Relaxed structures: CaSnZn2O4

In CaSnZn2O4, a fraction x of the Zn atoms was replaced by Cd. Every composition used one cell of 8 atoms with 2 of these sites, and the atoms and the lattice relaxed.

CaSnZn2O4 (Pmm2), relaxed in HSE06 (VASP):
{"group": "Pmm2", "cell": {"a": 3.56, "b": 7.085, "c": 5.152}, "sites": [["Ca", "1a", 0, 0, 0.3716], ["O", "1c", 0.5, 0, 0.629], ["O", "1d", 0.5, 0.5, 0.9602], ["O", "2g", 0, 0.2143, 0.05], ["Sn", "1b", 0, 0.5, 0.2041], ["Zn", "2h", 0.5, 0.2188, 0.8676]]}

CaSnZn2O4 (Pmm2), relaxed in SOGGA (VASP):
{"group": "Pmm2", "cell": {"a": 3.575, "b": 7.039, "c": 5.01}, "sites": [["Ca", "1a", 0, 0, 0.3724], ["O", "1c", 0.5, 0, 0.6274], ["O", "1d", 0.5, 0.5, 0.9618], ["O", "2g", 0, 0.2154, 0.0465], ["Sn", "1b", 0, 0.5, 0.2148], ["Zn", "2h", 0.5, 0.2205, 0.8653]]}

CaSnZn2O4 (Pmm2), relaxed in LDA (SIESTA) (doubtful: it relaxed to a cell whose proportions differ from the given one's by over 8%):
{"group": "Pmm2", "cell": {"a": 3.586, "b": 7.008, "c": 4.79}, "sites": [["Ca", "1a", 0, 0, 0.3724], ["O", "1c", 0.5, 0, 0.6248], ["O", "1d", 0.5, 0.5, 0.9648], ["O", "2g", 0, 0.2169, 0.0418], ["Sn", "1b", 0, 0.5, 0.2294], ["Zn", "2h", 0.5, 0.2237, 0.8625]]}

CaSnZnCdO4 (Pm), relaxed in PBEsol (VASP):
{"group": "Pm", "cell": {"a": 5.013, "b": 3.539, "c": 7.468, "beta": 103.22}, "sites": [["Ca", "1a", 0.631, 0, 0.9787], ["Cd", "1b", 0.2565, 0.5, 0.2711], ["O", "1a", 0.8694, 0, 0.758], ["O", "1a", 0.9731, 0, 0.2253], ["O", "1b", 0.0327, 0.5, 0.5221], ["O", "1b", 0.3783, 0.5, 0.9961], ["Sn", "1a", 0.7893, 0, 0.4547], ["Zn", "1b", 0.0696, 0.5, 0.794]]}

CaSnZnCdO4 (Pm), relaxed in r2SCAN (VASP):
{"group": "Pm", "cell": {"a": 5.063, "b": 3.555, "c": 7.466, "beta": 102.97}, "sites": [["Ca", "1a", 0.6311, 0, 0.9784], ["Cd", "1b", 0.2533, 0.5, 0.2706], ["O", "1a", 0.8747, 0, 0.7588], ["O", "1a", 0.9723, 0, 0.2259], ["O", "1b", 0.0289, 0.5, 0.5213], ["O", "1b", 0.377, 0.5, 0.9951], ["Sn", "1a", 0.7917, 0, 0.456], ["Zn", "1b", 0.0709, 0.5, 0.7938]]}

CaSnZnCdO4 (Pm), relaxed in SOGGA (VASP):
{"group": "Pm", "cell": {"a": 5.007, "b": 3.521, "c": 7.461, "beta": 103.42}, "sites": [["Ca", "1a", 0.6303, 0, 0.9787], ["Cd", "1b", 0.2605, 0.5, 0.2727], ["O", "1a", 0.8656, 0, 0.7564], ["O", "1a", 0.9741, 0, 0.2253], ["O", "1b", 0.0349, 0.5, 0.5226], ["O", "1b", 0.3767, 0.5, 0.9963], ["Sn", "1a", 0.7907, 0, 0.4537], ["Zn", "1b", 0.0673, 0.5, 0.7943]]}

CaSnZnCdO4 (Pm), relaxed in LDA (SIESTA):
{"group": "Pm", "cell": {"a": 4.922, "b": 3.515, "c": 7.384, "beta": 103.0}, "sites": [["Ca", "1a", 0.6298, 0, 0.978], ["Cd", "1b", 0.2528, 0.5, 0.2698], ["O", "1a", 0.8743, 0, 0.7604], ["O", "1a", 0.9724, 0, 0.2231], ["O", "1b", 0.0359, 0.5, 0.522], ["O", "1b", 0.3803, 0.5, 0.9984], ["Sn", "1a", 0.7826, 0, 0.4546], ["Zn", "1b", 0.0718, 0.5, 0.7938]]}

CaSnCd2O4 (Pmm2), relaxed in r2SCAN (VASP):
{"group": "Pmm2", "cell": {"a": 3.902, "b": 7.356, "c": 4.968}, "sites": [["Ca", "1a", 0, 0, 0.3477], ["Cd", "2h", 0.5, 0.2365, 0.8357], ["O", "1c", 0.5, 0, 0.5732], ["O", "1d", 0.5, 0.5, 0.0431], ["O", "2g", 0, 0.2336, 0.0597], ["Sn", "1b", 0, 0.5, 0.2452]]}

CaSnCd2O4 (Pmm2), relaxed in SOGGA (VASP) (doubtful: it relaxed to a cell whose proportions differ from the given one's by over 8%):
{"group": "Pmm2", "cell": {"a": 3.93, "b": 7.313, "c": 4.79}, "sites": [["Ca", "1a", 0, 0, 0.3476], ["Cd", "2h", 0.5, 0.2392, 0.8318], ["O", "1c", 0.5, 0, 0.5675], ["O", "1d", 0.5, 0.5, 0.0528], ["O", "2g", 0, 0.2357, 0.0563], ["Sn", "1b", 0, 0.5, 0.2558]]}
